Relaxed structures: Sr3Rh7Cu2

One point defect at a time was put into Sr3Rh7Cu2: Cu vacancy; Rh vacancy (7-fold site). The perfect cell has 36 atoms. Its lattice was held, and the atoms relaxed.

Sr3Rh7Cu2 (C2/m), relaxed in r2SCAN:
{"group": "C2/m", "cell": {"a": 9.311, "b": 5.376, "c": 9.06, "beta": 110.03}, "sites": [["Cu", "4i", 0.1663, 0.5, 0.9991], ["Rh", "2d", 0, 0.5, 0.5], ["Rh", "4i", 0.0809, 0.5, 0.2397], ["Rh", "8j", 0.1705, 0.2487, 0.7603], ["Sr", "2a", 0, 0, 0], ["Sr", "4i", 0.1403, 0, 0.4208]]}

Sr3Rh7Cu2 (C2/m), relaxed in PBEsol:
{"group": "C2/m", "cell": {"a": 9.232, "b": 5.33, "c": 9.0, "beta": 109.99}, "sites": [["Cu", "4i", 0.1663, 0.5, 0.9992], ["Rh", "2d", 0, 0.5, 0.5], ["Rh", "4i", 0.0811, 0.5, 0.2405], ["Rh", "8j", 0.1702, 0.2488, 0.7596], ["Sr", "2a", 0, 0, 0], ["Sr", "4i", 0.1406, 0, 0.4216]]}

A neutral Cu vacancy in Sr3Rh7Cu2 (C2/m), 36-atom cell, relaxed in r2SCAN:
35
Lattice="0 3.1038 -8.5122 8.064 4.6557 0 8.064 -4.6557 0" pbc="T T T"
Cu 2.692 1.553 -8.5
Cu 13.436 1.553 -8.5
Sr 5.469 3.052 -8.511
Sr 10.659 3.052 -8.511
Rh 4.031 0.772 -6.461
Rh 6.726 0.784 -6.488
Rh 9.402 0.784 -6.488
Rh 12.097 0.772 -6.461
Rh 2.695 3.116 -6.472
Rh 8.064 3.086 -6.469
Rh 13.433 3.116 -6.472
Rh 6.729 5.429 -6.473
Rh 9.399 5.429 -6.473
Sr 8.064 -1.543 -4.948
Sr 5.382 3.099 -4.927
Sr 10.745 3.099 -4.927
Rh 8.064 1.526 -4.23
Rh 2.665 1.563 -4.241
Rh 13.463 1.563 -4.241
Sr 5.371 0.007 -3.597
Sr 10.757 0.007 -3.597
Sr 8.064 4.638 -3.598
Rh 6.741 -2.317 -2.051
Rh 9.387 -2.317 -2.051
Rh 2.691 -0.011 -2.037
Rh 8.064 -0.026 -2.045
Rh 13.437 -0.011 -2.037
Rh 4.041 2.331 -2.035
Rh 6.711 2.332 -2.034
Rh 9.417 2.332 -2.034
Rh 12.087 2.331 -2.035
Sr 8.064 -4.549 -0.007
Cu 2.727 1.525 -0.007
Cu 13.401 1.525 -0.007
Cu 8.064 1.611 -0.004

A neutral Cu vacancy in Sr3Rh7Cu2 (C2/m), 36-atom cell, relaxed in PBEsol:
35
Lattice="0 3.0773 -8.4579 7.9949 4.6159 0 7.9949 -4.6159 0" pbc="T T T"
Cu 2.669 1.539 -8.446
Cu 13.321 1.539 -8.446
Rh 6.67 0.777 -6.451
Rh 9.32 0.777 -6.451
Rh 3.998 0.766 -6.41
Rh 11.992 0.766 -6.41
Rh 2.67 3.088 -6.422
Rh 7.995 3.062 -6.432
Rh 13.32 3.088 -6.422
Rh 6.671 5.383 -6.423
Rh 9.319 5.383 -6.423
Sr 7.995 -1.528 -4.906
Sr 5.338 3.072 -4.891
Sr 10.652 3.072 -4.891
Rh 7.995 1.511 -4.209
Rh 2.641 1.55 -4.214
Rh 13.349 1.55 -4.214
Sr 5.325 0.007 -3.58
Sr 10.665 0.007 -3.58
Sr 7.995 4.599 -3.581
Rh 6.682 -2.298 -2.033
Rh 9.307 -2.298 -2.033
Rh 2.665 -0.01 -2.03
Rh 7.995 -0.024 -2.032
Rh 13.324 -0.01 -2.03
Rh 4.005 2.312 -2.03
Rh 6.653 2.31 -2.031
Rh 9.337 2.31 -2.031
Rh 11.985 2.312 -2.03
Sr 7.995 -4.516 -0.006
Sr 5.419 -0.049 0.001
Sr 10.571 -0.049 0.001
Cu 2.711 1.51 -0.005
Cu 13.279 1.51 -0.005
Cu 7.995 1.6 -0.005

A neutral Rh vacancy (7-fold site) in Sr3Rh7Cu2 (C2/m), 36-atom cell, relaxed in r2SCAN:
35
Lattice="0 3.1038 -8.5122 8.064 4.6557 0 8.064 -4.6557 0" pbc="T T T"
Sr 8.06 -1.547 -8.485
Cu 8.049 1.55 -8.5
Sr 5.364 3.108 -8.492
Sr 10.75 3.105 -8.483
Cu 10.739 6.205 -8.507
Rh 4.056 0.792 -6.463
Rh 12.112 0.76 -6.509
Rh 2.692 3.11 -6.475
Rh 8.055 3.12 -6.463
Rh 13.459 3.109 -6.472
Rh 6.73 5.406 -6.516
Rh 9.395 5.423 -6.455
Rh 6.704 0.777 -6.445
Rh 9.422 0.76 -6.448
Sr 8.053 -1.593 -4.921
Sr 5.38 3.109 -4.912
Sr 10.789 3.125 -4.929
Rh 2.66 1.535 -4.27
Rh 8.174 1.487 -4.294
Rh 13.446 1.584 -4.274
Sr 10.77 -0.011 -3.638
Sr 5.419 0.078 -3.503
Sr 8.024 4.577 -3.507
Rh 6.719 -2.33 -2.052
Rh 8.126 -0.004 -2.071
Rh 9.441 2.275 -2.07
Rh 12.055 2.308 -2.051
Rh 9.402 -2.283 -2.046
Rh 2.688 0 -2.044
Rh 13.322 0.023 -2.026
Rh 3.952 2.417 -2.016
Cu 5.385 -3.078 0
Cu 10.722 -3.111 -0.005
Cu 13.435 -1.528 -0.039
Cu 8.105 1.522 -0.048

A neutral Rh vacancy (7-fold site) in Sr3Rh7Cu2 (C2/m), 36-atom cell, relaxed in PBEsol:
35
Lattice="0 3.0773 -8.4579 7.9949 4.6159 0 7.9949 -4.6159 0" pbc="T T T"
Cu 10.647 6.151 -8.452
Sr 7.994 -1.529 -8.43
Cu 7.979 1.538 -8.448
Sr 5.316 3.076 -8.436
Sr 10.659 3.077 -8.43
Rh 12.01 0.752 -6.464
Rh 6.672 5.361 -6.461
Rh 4.019 0.784 -6.415
Rh 6.648 0.77 -6.4
Rh 9.342 0.755 -6.404
Rh 2.671 3.083 -6.427
Rh 7.987 3.092 -6.418
Rh 13.343 3.081 -6.428
Rh 9.315 5.376 -6.409
Sr 7.986 -1.576 -4.885
Sr 5.334 3.08 -4.871
Sr 10.696 3.096 -4.893
Rh 8.102 1.476 -4.263
Rh 2.637 1.522 -4.24
Rh 13.331 1.569 -4.247
Sr 10.676 -0.009 -3.621
Sr 5.372 0.075 -3.488
Sr 7.955 4.539 -3.491
Rh 8.051 -0.002 -2.062
Rh 9.355 2.26 -2.061
Rh 6.66 -2.311 -2.046
Rh 9.323 -2.259 -2.039
Rh 2.664 0.001 -2.038
Rh 13.21 0.022 -2.02
Rh 11.949 2.285 -2.043
Rh 3.921 2.395 -2.012
Cu 5.338 -3.053 0
Cu 10.631 -3.084 -0.006
Cu 8.026 1.515 -0.048
Cu 5.341 3.091 -0.043
